Relaxed structures from a DFT study of ZnO (P63mc) with I on 6.25% of the O sites (2.6×10²¹ cm⁻³); periodic array of neutral dopants, at the undoped r2SCAN lattice

They can include metastable forms, forms that only their symmetry keeps from distorting, and reference structures, such as a clean host or a free molecule. Many lattices were held, and may come from another functional.

A doped cell (Zn16O15I), relaxed in r2SCAN on the undoped crystal's lattice:
{"group": "P3m1", "cell": {"a": 6.471, "c": 10.423}, "sites": [["I", "1c", "2/3", "1/3", 0.6678], ["O", "1b", "1/3", "2/3", 0.4484], ["O", "1b", "1/3", "2/3", 0.9314], ["O", "1c", "2/3", "1/3", 0.2038], ["O", "3d", 0.1666, 0.3331, 0.6875], ["O", "3d", 0.1728, 0.3455, 0.1893], ["O", "3d", 0.3196, 0.1598, 0.4266], ["O", "3d", 0.3333, 0.1666, 0.957], ["Zn", "1b", "1/3", "2/3", 0.262], ["Zn", "1b", "1/3", "2/3", 0.7421], ["Zn", "1c", "2/3", "1/3", 0.011], ["Zn", "1c", "2/3", "1/3", 0.419], ["Zn", "3d", 0.1636, 0.3272, 0.4982], ["Zn", "3d", 0.1736, 0.3472, 0.0038], ["Zn", "3d", 0.2711, 0.1355, 0.7755], ["Zn", "3d", 0.3157, 0.1579, 0.2379]]}
